Crystal record: TlAsH4 (C2)

This crystal was built from RbAsF4 (P1) by replacing F by H, then replacing Rb by Tl.

Method
We optimised the atoms and lattice with plane-wave PBEsol in our DFT code, keeping the symmetry. We then ran the hybrid HSE06 (our DFT code) on the result. For comparison we relaxed it with the machine-learned potential PET-OMat-S.

Computing times, on virtual CPUs of a shared AMD EPYC server
Method | k-points | One run
PBEsol (our DFT code) | 7×7×7 | 49 s on 1 CPU
HSE06 (our DFT code) | 4×4×4 | 55 s on 1 CPU
DD-r2SCANH (our DFT code) | 4×4×4 | 53 s on 1 CPU
RPA@r2SCAN (VASP) | n/a | not given
PET-OMat-S | n/a | under 1 s on 1 CPU
One run is the wall time to compute the 6-atom cell from scratch, at fixed geometry with those k-points, plus any analysis of its bands, orbitals and charges, which differs between methods. One run of DD-r2SCANH (our DFT code) leaves out the run for its permittivity. Semilocal runs correct the energies, forces and stresses of HSE06 (our DFT code) for a coarse k-mesh, and a single run's time leaves them out. The RPA's time for a cell covers about twenty starts of its program, on the primitive cell and several k-meshes, which count as one run.

A machine-learned potential finds that this structure, once disturbed, distorts and gains at least 69 meV per atom. Spin-orbit coupling is left out of the properties listed below, though the crystal holds Tl. The HSE06 k-mesh is coarse, which can put its gap about 0.05 eV off.

Structure
The crystal is monoclinic (C2). Its primitive cell in extended XYZ format, in Å:
6
Lattice="4.5753 0.1255 0.4299 2.1569 3.3345 0.6514 1.6974 0.932 6.2431" pbc="T T T"
H 4.233 2.116 5.617
H 5.175 3.361 3.974
H 4.565 2.293 2.036
H 5.251 1.093 3.833
As 4.173 2.199 3.806
Tl 6.378 3.454 1.195

Properties
Method | Band gap (eV) | Formation energy (eV/atom) | Volume per atom (Å³) | Harmonic-mean electron mass (m_e)
PBEsol | 0.41 | 0.269 | 14.89 | 0.542
HSE06 | 0.95 | n/a | n/a | 0.579
PET-OMat-S | n/a | 0.250 | 16.86 | n/a

In PBEsol the gap is indirect; the valence edge is mainly H s and Tl s; the conduction edge is mainly Tl p and As p. The hybrid DD-r2SCANH in our DFT code disagrees on the band gap, giving 1.23 eV. PBEsol in the program VASP has no result, as its relaxation didn't settle in 14 steps. VdW-DF3-opt1 in the program Quantum ESPRESSO has no result, as its relaxation didn't settle in 14 steps. The cohesive energies that follow leave out zero-point motion and spin-orbit coupling. Auxiliary-field quantum Monte Carlo (AFQMC, in our DFT code with VASP) gives a cohesive energy of 2.12 ± 0.05 eV/atom at the PBEsol geometry, while PBEsol gives 2.23, r2SCAN gives 2.10, Hartree-Fock gives 1.08 and the RPA on Hartree-Fock's orbitals gives 1.85.

Stability
At 0 K, PBEsol finds it unstable against strain. In PBEsol it is unstable against its elements. The RPA's numerical error is about 5 meV per atom in a crystal with a clear gap and 15 in one without, or at times three times that, so it doesn't resolve smaller differences. In RPA@r2SCAN (VASP), at the PBEsol geometry and so with some strain energy, this crystal's formation energy from the elements is 0.348 eV/atom.